Crystal record: Li4CuFeCl8 (C2/m)

The starting structure is that of Li2MnBr4 (I4/mmm), with Br replaced by Cl and Mn replaced by equal parts of Cu and Fe in one ordered arrangement.

How was it computed?
The DFT code relaxed the cell in PBEsol, with the DFT code's soft PAW datasets, plane waves to 420 eV, Gaussian smearing of 0.1 eV. That geometry also served for r2SCAN. A copy was also relaxed with the machine-learned potential PET-OMat-S.

Computing times, on virtual CPUs of a shared Intel Xeon (Granite Rapids) server
Method | k-points | One run
PBEsol | 7×7×3 | 53 s on 12 CPUs
r2SCAN | 7×7×3 | 5.5 min on 2 CPUs
HSE06 | 4×4×2 | 9 min on 8 CPUs
PET-OMat-S | n/a | under 1 s on 1 CPU
One run is the wall time to compute the 14-atom cell from scratch, at fixed geometry with those k-points, plus any analysis of its bands, orbitals and charges, which differs between methods.

The density of states is a broadened average over interpolated bands, and can be 20% or more from the value at the Fermi level itself. PBEsol often misses the gap of magnetic compounds like this one. The spins were started parallel, and another order may lie lower.

What does the calculation predict?
Formation energy (eV/atom): PBEsol gives −1.345, PET-OMat-S gives −1.461
Bulk modulus (GPa): PET-OMat-S gives 31
Density of states within 0.4 eV of E_F (states/eV per atom): PBEsol gives 0.30, r2SCAN gives 0.14

What is known of its stability?
At 0 K, PET-OMat-S finds no imaginary vibration in a supercell of 56 atoms.

Where are the atoms?
data_Li4CuFeCl8
_symmetry_space_group_name_H-M 'C2/m'
_symmetry_Int_Tables_number 12
_cell_length_a 11.299
_cell_length_b 4.944
_cell_length_c 10.351
_cell_angle_alpha 90
_cell_angle_beta 117.61
_cell_angle_gamma 90
loop_
_atom_site_label
_atom_site_fract_x
_atom_site_fract_y
_atom_site_fract_z
Li1 0.2464 0 0.6243
Li2 0.259 0 0.1291
Cl1 0.2774 0 0.3876
Cl2 0.5054 0 0.2295
Cl3 0 0 0.5
Cl4 0.7408 0 0.1186
Cl5 0 0 0
Fe1 0 0.5 0
Cu1 0 0.5 0.5